Crystal record: NaFe3O2F6 (P21/c)

The starting structure is that of LiV3O2F6 (P21/c), with V replaced by Fe, and Li replaced by Na.

Method
VASP relaxed the atoms and the lattice in PBE+U, with PBE PAW potentials (O, F, Na_pv, Fe_pv), a 520 eV cutoff, Gaussian smearing of 0.05 eV, U = 5.3 eV on Fe d and 4×5×2 k-points along the computed cell's own vectors. r2SCAN was run once at that geometry, with no U, from the same starting spins. The spins are collinear and spin–orbit coupling is left out, so no moment has an orbital part. An atom's moment is the part within a sphere round it, so the atoms' moments needn't add up to the cell's. In a test, such moments on V to Ni lay typically 0.2 to 0.4 μB from measured ordered moments. In a test, a search of spin orders like the one below ended with antiparallel spins for three in four known antiferromagnets, and with parallel ones for seven in eight ferromagnets.

Computing times, on virtual CPUs of a shared Intel Xeon server
Method | k-points | Work | Runs | Total CPU time
PBE+U (VASP) | 4×5×2 | 1 cell of 24 atoms, relaxed | 6 | 3.9 h
r2SCAN (VASP) | 4×5×2 | 1 cell of 24 atoms, fixed geometry | 1 | 2.1 h
A total includes any relaxation, mostly from another method's geometry, and further runs for band edges, spin states, other properties or references, whose cells and meshes can differ.

The PBE+U formation energy is against the pure elements, each relaxed by the same method but with no U on Fe. It includes the fitted corrections of Wang et al. (2021) that the Materials Project uses: −0.687 eV for each O, −0.462 eV for each F and −2.256 eV for each Fe. In a test on known compounds, such values lay typically 0.05 eV per atom from measured enthalpies, and over 0.18 in one case of ten. It doesn't show whether the crystal is stable against other compounds.

Results
Net spin moment of the 24-atom cell: PBE+U gives 0.00 μB, r2SCAN gives 0.00 μB
Formation energy: PBE+U gives −2.456 eV/atom
Volume: PBE+U gives 11.92 Å³ per atom

In PBE+U the state given has antiparallel spins that cancel, and a gap at the computed k-points. Its spins started with sizes of 5 μB on Fe. The crystal was first relaxed from a start with parallel spins, and two other patterns of signs were then tried at that geometry. The lower lay 123 meV per atom of Fe below the first state, so it was relaxed in its turn and is the one given. The first had parallel spins, with a net moment of 30.00 μB for this cell. An order that wasn't tried may lie lower. The relaxation kept the symmetry of the atoms and their starting spins. Any distortions of under 0.02 Å were then averaged out.

Structure
The crystal is monoclinic (P21/c). Its 24-atom cell in fractional coordinates:
a, b, c = 5.665, 4.858, 10.478 Å; α, β, γ = 90°, 97°, 90°
O 0.5217 0.3122 0.1716
O 0.4783 0.8122 0.3284
O 0.5217 0.1878 0.6716
O 0.4783 0.6878 0.8284
F 0.6905 0.8131 0.0811
F 0.2204 0.6593 0.0708
F 0.0143 0.2179 0.1987
F 0.9857 0.7179 0.3013
F 0.7796 0.1593 0.4292
F 0.3095 0.3131 0.4189
F 0.6905 0.6869 0.5811
F 0.2204 0.8407 0.5708
F 0.0143 0.2821 0.6987
F 0.9857 0.7821 0.8013
F 0.7796 0.3407 0.9292
F 0.3095 0.1869 0.9189
Na 0 0 0
Na 0 0.5 0.5
Fe 0.5 0.5 0
Fe 0.7205 0.0183 0.2466
Fe 0.2795 0.5183 0.2534
Fe 0.5 0 0.5
Fe 0.7205 0.4817 0.7466
Fe 0.2795 0.9817 0.7534

Spin moments in μB, in the same order of atoms:
PBE+U: 0.09 −0.09 −0.09 0.09 0.00 0.11 −0.02 0.02 −0.11 0.00 0.00 −0.11 0.02 −0.02 0.11 0.00 0.00 0.00 4.35 −4.32 4.32 −4.35 4.32 −4.32
r2SCAN: 0.10 −0.10 −0.10 0.10 0.00 0.14 −0.02 0.02 −0.14 0.00 0.00 −0.14 0.02 −0.02 0.14 0.00 0.00 0.00 4.18 −4.12 4.12 −4.18 4.12 −4.12